Relaxed structures: Ti4O5

Biaxial strain was applied to Ti4O5 in the (100) plane. Positive strain is tensile. The atoms and the rest of the lattice relaxed, so that the only stress is the imposed one.

Ti4O5 (I4/m), relaxed in MS-B86bl (VASP):
{"group": "I4/m", "cell": {"a": 6.646, "c": 4.175}, "sites": [["O", "2a", 0, 0, 0], ["O", "8h", 0.0903, 0.3104, 0.5], ["Ti", "8h", 0.1086, 0.2832, 0]]}

Ti4O5 (I4/m), -2% biaxial strain in the (100) plane, relaxed in r2SCAN (our DFT code):
{"group": "C2/m", "cell": {"a": 9.297, "b": 4.06, "c": 6.464, "beta": 133.07}, "sites": [["O", "2a", 0, 0, 0], ["O", "4i", 0.0816, 0.5, 0.3839], ["O", "4i", 0.1794, 0, 0.7822], ["Ti", "4i", 0.1194, 0, 0.4013], ["Ti", "4i", 0.2175, 0.5, 0.8079]]}

Ti4O5 (I4/m), -2% biaxial strain in the (100) plane, relaxed in PBEsol (our DFT code):
{"group": "C2/m", "cell": {"a": 9.214, "b": 4.041, "c": 6.413, "beta": 133.41}, "sites": [["O", "2a", 0, 0, 0], ["O", "4i", 0.0828, 0.5, 0.3818], ["O", "4i", 0.1822, 0, 0.7837], ["Ti", "4i", 0.1175, 0, 0.4008], ["Ti", "4i", 0.2149, 0.5, 0.8082]]}

Ti4O5 (I4/m), -2% biaxial strain in the (100) plane, relaxed in MS-B86bl (VASP):
{"group": "C2/m", "cell": {"a": 9.379, "b": 4.092, "c": 6.511, "beta": 133.16}, "sites": [["O", "2a", 0, 0, 0], ["O", "4i", 0.0796, 0.5, 0.3811], ["O", "4i", 0.1789, 0, 0.7821], ["Ti", "4i", 0.1206, 0, 0.4032], ["Ti", "4i", 0.2174, 0.5, 0.8071]]}

Ti4O5 (I4/m), -2% biaxial strain in the (100) plane, relaxed in HSE06 (our DFT code):
{"group": "C2/m", "cell": {"a": 9.278, "b": 4.043, "c": 6.437, "beta": 132.81}, "sites": [["O", "2a", 0, 0, 0], ["O", "4i", 0.0805, 0.5, 0.3838], ["O", "4i", 0.1786, 0, 0.7814], ["Ti", "4i", 0.1211, 0, 0.4022], ["Ti", "4i", 0.2196, 0.5, 0.8071]]}

Ti4O5 (I4/m), -1% biaxial strain in the (100) plane, relaxed in r2SCAN (our DFT code):
{"group": "C2/m", "cell": {"a": 9.324, "b": 4.102, "c": 6.53, "beta": 133.92}, "sites": [["O", "2a", 0, 0, 0], ["O", "4i", 0.0823, 0.5, 0.3852], ["O", "4i", 0.1812, 0, 0.783], ["Ti", "4i", 0.1183, 0, 0.4011], ["Ti", "4i", 0.2163, 0.5, 0.8089]]}

Ti4O5 (I4/m), -1% biaxial strain in the (100) plane, relaxed in PBEsol (our DFT code):
{"group": "C2/m", "cell": {"a": 9.243, "b": 4.082, "c": 6.479, "beta": 134.19}, "sites": [["O", "2a", 0, 0, 0], ["O", "4i", 0.0843, 0.5, 0.3848], ["O", "4i", 0.1852, 0, 0.785], ["Ti", "4i", 0.1156, 0, 0.3998], ["Ti", "4i", 0.2145, 0.5, 0.8102]]}

Ti4O5 (I4/m), -1% biaxial strain in the (100) plane, relaxed in MS-B86bl (VASP):
{"group": "C2/m", "cell": {"a": 9.404, "b": 4.134, "c": 6.578, "beta": 133.93}, "sites": [["O", "2a", 0, 0, 0], ["O", "4i", 0.08, 0.5, 0.3819], ["O", "4i", 0.1806, 0, 0.7831], ["Ti", "4i", 0.1198, 0, 0.4032], ["Ti", "4i", 0.2162, 0.5, 0.8073]]}

Ti4O5 (I4/m), -1% biaxial strain in the (100) plane, relaxed in HSE06 (our DFT code):
{"group": "C2/m", "cell": {"a": 9.3, "b": 4.084, "c": 6.502, "beta": 133.81}, "sites": [["O", "2a", 0, 0, 0], ["O", "4i", 0.0805, 0.5, 0.3836], ["O", "4i", 0.1802, 0, 0.7821], ["Ti", "4i", 0.1202, 0, 0.4025], ["Ti", "4i", 0.2177, 0.5, 0.808]]}

Ti4O5 (I4/m), +1% biaxial strain in the (100) plane, relaxed in r2SCAN (our DFT code):
{"group": "C2/m", "cell": {"a": 9.321, "b": 4.185, "c": 6.547, "beta": 134.38}, "sites": [["O", "2a", 0, 0, 0], ["O", "4i", 0.0883, 0.5, 0.3958], ["O", "4i", 0.1864, 0, 0.7816], ["Ti", "4i", 0.1123, 0, 0.3962], ["Ti", "4i", 0.2163, 0.5, 0.8201]]}

Ti4O5 (I4/m), +1% biaxial strain in the (100) plane, relaxed in PBEsol (our DFT code):
{"group": "C2/m", "cell": {"a": 9.252, "b": 4.165, "c": 6.503, "beta": 134.4}, "sites": [["O", "2a", 0, 0, 0], ["O", "4i", 0.0896, 0.5, 0.3959], ["O", "4i", 0.1894, 0, 0.7836], ["Ti", "4i", 0.1099, 0, 0.3947], ["Ti", "4i", 0.2154, 0.5, 0.8201]]}

Ti4O5 (I4/m), +1% biaxial strain in the (100) plane, relaxed in MS-B86bl (VASP):
{"group": "C2/m", "cell": {"a": 9.364, "b": 4.217, "c": 6.57, "beta": 134.22}, "sites": [["O", "2a", 0, 0, 0], ["O", "4i", 0.0812, 0.5, 0.3825], ["O", "4i", 0.1829, 0, 0.7834], ["Ti", "4i", 0.118, 0, 0.4027], ["Ti", "4i", 0.2142, 0.5, 0.8088]]}

Ti4O5 (I4/m), +1% biaxial strain in the (100) plane, relaxed in HSE06 (our DFT code):
{"group": "C2/m", "cell": {"a": 9.283, "b": 4.166, "c": 6.505, "beta": 134.39}, "sites": [["O", "2a", 0, 0, 0], ["O", "4i", 0.0818, 0.5, 0.3868], ["O", "4i", 0.1828, 0, 0.7802], ["Ti", "4i", 0.1179, 0, 0.4017], ["Ti", "4i", 0.2175, 0.5, 0.8163]]}

Ti4O5 (I4/m), +2% biaxial strain in the (100) plane, relaxed in r2SCAN (our DFT code):
{"group": "C2/m", "cell": {"a": 9.306, "b": 4.226, "c": 6.496, "beta": 133.7}, "sites": [["O", "2a", 0, 0, 0], ["O", "4i", 0.0855, 0.5, 0.3898], ["O", "4i", 0.1828, 0, 0.7813], ["Ti", "4i", 0.1155, 0, 0.399], ["Ti", "4i", 0.2148, 0.5, 0.8141]]}

Ti4O5 (I4/m), +2% biaxial strain in the (100) plane, relaxed in PBEsol (our DFT code):
{"group": "C2/m", "cell": {"a": 9.252, "b": 4.206, "c": 6.465, "beta": 133.82}, "sites": [["O", "2a", 0, 0, 0], ["O", "4i", 0.0881, 0.5, 0.393], ["O", "4i", 0.1867, 0, 0.7828], ["Ti", "4i", 0.1118, 0, 0.3964], ["Ti", "4i", 0.2149, 0.5, 0.8174]]}

Ti4O5 (I4/m), +2% biaxial strain in the (100) plane, relaxed in MS-B86bl (VASP):
{"group": "C2/m", "cell": {"a": 9.367, "b": 4.259, "c": 6.535, "beta": 133.65}, "sites": [["O", "2a", 0, 0, 0], ["O", "4i", 0.0815, 0.5, 0.383], ["O", "4i", 0.1813, 0, 0.7819], ["Ti", "4i", 0.1183, 0, 0.4026], ["Ti", "4i", 0.2139, 0.5, 0.809]]}

Ti4O5 (I4/m), +2% biaxial strain in the (100) plane, relaxed in HSE06 (our DFT code):
{"group": "C2/m", "cell": {"a": 9.284, "b": 4.208, "c": 6.47, "beta": 133.81}, "sites": [["O", "2a", 0, 0, 0], ["O", "4i", 0.0823, 0.5, 0.3868], ["O", "4i", 0.1813, 0, 0.7791], ["Ti", "4i", 0.1179, 0, 0.4012], ["Ti", "4i", 0.2165, 0.5, 0.8152]]}

Ti4O5 (I4/m), +2% biaxial strain in the (100) plane, other dimensions held, relaxed in r2SCAN (our DFT code):
{"group": "C2/m", "cell": {"a": 9.422, "b": 4.226, "c": 6.596, "beta": 134.43}, "sites": [["O", "2a", 0, 0, 0], ["O", "4i", 0.0891, 0.5, 0.7799], ["O", "4i", 0.1844, 0, 0.5885], ["Ti", "4i", 0.1124, 0, 0.8287], ["Ti", "4i", 0.2168, 0.5, 0.6131]]}

Ti4O5 (I4/m), +2% biaxial strain in the (100) plane, other dimensions held, relaxed in PBEsol (our DFT code):
{"group": "C2/m", "cell": {"a": 9.348, "b": 4.206, "c": 6.545, "beta": 134.43}, "sites": [["O", "2a", 0, 0, 0], ["O", "4i", 0.0899, 0.5, 0.7822], ["O", "4i", 0.1869, 0, 0.5917], ["Ti", "4i", 0.1106, 0, 0.8262], ["Ti", "4i", 0.2161, 0.5, 0.6119]]}

Ti4O5 (I4/m), +2% biaxial strain in the (100) plane, other dimensions held, relaxed in MS-B86bl (VASP):
{"group": "C2/m", "cell": {"a": 9.491, "b": 4.259, "c": 6.645, "beta": 134.43}, "sites": [["O", "2a", 0, 0, 0], ["O", "4i", 0.0822, 0.5, 0.7778], ["O", "4i", 0.181, 0, 0.5804], ["Ti", "4i", 0.1179, 0, 0.8335], ["Ti", "4i", 0.2151, 0.5, 0.6198]]}

Ti4O5 (I4/m), +2% biaxial strain in the (100) plane, other dimensions held, relaxed in HSE06 (our DFT code):
{"group": "C2/m", "cell": {"a": 9.382, "b": 4.208, "c": 6.568, "beta": 134.43}, "sites": [["O", "2a", 0, 0, 0], ["O", "4i", 0.083, 0.5, 0.7749], ["O", "4i", 0.1815, 0, 0.5842], ["Ti", "4i", 0.1175, 0, 0.8338], ["Ti", "4i", 0.2189, 0.5, 0.6191]]}
